Mg4PdZn (C2/m)

The starting structure is that of Mg2Ag (C2/m), with Ag replaced by equal parts of Pd and Zn in one ordered arrangement.

How was it computed?
PBE: plane-wave DFT (VASP), gave the structure
PET-OMat-S: machine-learned potential, relaxed for itself

Computing times, on virtual CPUs of a shared server
Method | k-points | One run
PBE (VASP) | 12×12×6 | 3.7 min on 2 CPUs
PET-OMat-S | n/a | under 1 s on 1 CPU
One run is the wall time to compute the 6-atom cell from scratch, at fixed geometry with those k-points, plus any analysis of its bands, orbitals and charges, which differs between methods.

The density of states is a broadened average over interpolated bands, and can be 20% or more from the value at the Fermi level itself.

Where are the atoms?
The crystal is monoclinic, C2/m (No. 12), with a = 10.664 Å, b = 3.324 Å, c = 6.670 Å, β = 108.4°. Its sites are Mg 4i (0.1513, 0, 0.816), 4i (0.1475, 0, 0.333); Zn 2b (0, 1/2, 0); Pd 2d (0, 1/2, 1/2).

What is known of its stability?
At 0 K, PET-OMat-S finds no imaginary vibration in a supercell of 48 atoms.

What does the calculation predict?
Method | Formation energy (eV/atom) | Volume per atom (Å³) | Bulk modulus (GPa) | Density of states at E_F (states/eV per atom)
PBE | −0.298 | 18.69 | n/a | 0.28
PET-OMat-S | −0.297 | 18.64 | 50 | n/a

It has no band gap in PBE.